Magnetic moments of Li3CoB3O7 (P-1)

The starting structure is that of Li3CuB3O7 (P-1), with Cu replaced by Co.

Method
VASP relaxed the atoms and the lattice in PBE+U, with PBE PAW potentials (Li_sv, B, O, Co), a 520 eV cutoff, Gaussian smearing of 0.05 eV, U = 3.32 eV on Co d and 7×3×3 k-points along the computed cell's own vectors. r2SCAN was run once at that geometry, with no U, from the same starting spins. The spins are collinear and spin–orbit coupling is left out, so no moment has an orbital part. An atom's moment is the part within a sphere round it, so the atoms' moments needn't add up to the cell's. In a test, such moments on V to Ni lay typically 0.2 to 0.4 μB from measured ordered moments. In a test, a search of spin orders like the one below ended with antiparallel spins for three in four known antiferromagnets, and with parallel ones for seven in eight ferromagnets.

Computing times, on virtual CPUs of a shared Intel Xeon server
Method | k-points | Work | Runs | Total CPU time
PBE+U (VASP) | 7×3×3 | 1 cell of 28 atoms, relaxed | 7 | 20 h
r2SCAN (VASP) | 7×3×3 | 1 cell of 28 atoms, fixed geometry | 1 | 4 h
A total includes any relaxation, mostly from another method's geometry, and further runs for band edges, spin states, other properties or references, whose cells and meshes can differ.

The PBE+U formation energy is against the pure elements, each relaxed by the same method but with no U on Co. It includes the fitted corrections of Wang et al. (2021) that the Materials Project uses: −0.687 eV for each O and −1.638 eV for each Co. In a test on known compounds, such values lay typically 0.05 eV per atom from measured enthalpies, and over 0.18 in one case of ten. It doesn't show whether the crystal is stable against other compounds.

Results
Net spin moment of the 28-atom cell: PBE+U gives 0.00 μB, r2SCAN gives 0.00 μB
Formation energy: PBE+U gives −2.520 eV/atom
Volume: PBE+U gives 9.82 Å³ per atom

In PBE+U the state given has antiparallel spins that cancel, and a gap at the computed k-points. Its spins started with sizes of 4 μB on Co. The crystal was first relaxed from a start with parallel spins, and one other pattern of signs was then tried at that geometry. That lay 17 meV per atom of Co below the first state, so it was relaxed in its turn and is the one given. The first had parallel spins, with a net moment of 6.00 μB for this cell. An order that wasn't tried may lie lower. The relaxation kept the symmetry of the atoms and their starting spins. Any distortions of under 0.02 Å were then averaged out.

Structure
The crystal is triclinic (P-1). Its 28-atom cell in JSON:
{"lattice_angstrom": [[3.2841, 0.092, -0.0064], [0.7461, 8.727, -0.0555], [0.0682, 0.9249, 9.6062]], "species": ["Li", "Li", "Li", "Li", "Li", "Li", "B", "B", "B", "B", "B", "B", "O", "O", "O", "O", "O", "O", "O", "O", "O", "O", "O", "O", "O", "O", "Co", "Co"], "fractional": [[0.481, 0.5982, 0.648], [0.519, 0.4018, 0.352], [0.4664, 0.7615, 0.0441], [0.5336, 0.2385, 0.9559], [0.0172, 0.5284, 0.1335], [0.9828, 0.4716, 0.8665], [0.4985, 0.7186, 0.306], [0.5015, 0.2814, 0.694], [0.7041, 0.9948, 0.2525], [0.2959, 0.0052, 0.7475], [0.9615, 0.2459, 0.1588], [0.0385, 0.7541, 0.8412], [0.4484, 0.7205, 0.4481], [0.5516, 0.2795, 0.5519], [0.7481, 0.0208, 0.3874], [0.2519, 0.9792, 0.6126], [0.0502, 0.2974, 0.2845], [0.9498, 0.7026, 0.7155], [0.4823, 0.5944, 0.2334], [0.5177, 0.4056, 0.7666], [0.5729, 0.8569, 0.2175], [0.4271, 0.1431, 0.7825], [0.7833, 0.1044, 0.1452], [0.2167, 0.8956, 0.8548], [0.0113, 0.3297, 0.0358], [0.9887, 0.6703, 0.9642], [0.8613, 0.8413, 0.536], [0.1387, 0.1587, 0.464]]}

Spin moments in μB, in the same order of atoms:
PBE+U: 0.00 0.00 0.00 0.00 0.00 0.00 0.00 0.00 0.00 0.00 0.00 0.00 0.06 −0.06 −0.02 0.02 −0.03 0.03 0.00 0.00 0.00 0.00 0.00 0.00 0.00 0.00 2.73 −2.73
r2SCAN: 0.00 0.00 0.00 0.00 0.00 0.00 0.00 0.00 0.00 0.00 0.00 0.00 0.08 −0.08 −0.03 0.03 −0.04 0.04 0.01 −0.01 0.00 0.00 0.00 0.00 0.00 0.00 2.69 −2.69